IrPtGe2 (Pmn21)

The starting structure is that of PtSi (Pnma), with half of the Pt replaced by Ir and Si replaced by Ge in one ordered arrangement.

How was it computed?
LDA: plane-wave DFT (GPAW), gave the structure
MACE-MPA-0: machine-learned potential, relaxed for itself

Computing times, on virtual CPUs of a shared server
Method | k-points | One run
LDA (GPAW) | 11×7×7 | 2 min on 4 CPUs
MACE-MPA-0 | n/a | under 1 s on 1 CPU
One run is the wall time to compute the 8-atom cell from scratch, at fixed geometry with those k-points, plus any analysis of its bands, orbitals and charges, which differs between methods.

The density of states is a broadened average over interpolated bands, and can be 20% or more from the value at the Fermi level itself.

What does the calculation predict?
Property | Method and value
Formation energy (eV/atom) | LDA gives −0.465, MACE-MPA-0 gives −0.423
Volume per atom (Å³) | LDA gives 15.37, MACE-MPA-0 gives 16.30
Bulk modulus (GPa) | MACE-MPA-0 gives 164
Density of states at E_F (states/eV per atom) | LDA gives 0.15

It has no band gap in LDA.

What is known of its stability?
At 0 K, MACE-MPA-0 finds no imaginary vibration in a supercell of 64 atoms.

Where are the atoms?
The crystal is orthorhombic (Pmn21). Its primitive cell in POSCAR format:
IrPtGe2
1.0
3.6459 0 0
0 5.4874 0
0 0 6.1445
Ge Ir Pt
4 2 2
Direct
0.5 0.0661 0.9139
0 0.4401 0.0842
0.5 0.5599 0.5842
0 0.9339 0.4139
0 0.25 0.7
0.5 0.75 0.2
0.5 0.2479 0.302
0 0.7521 0.802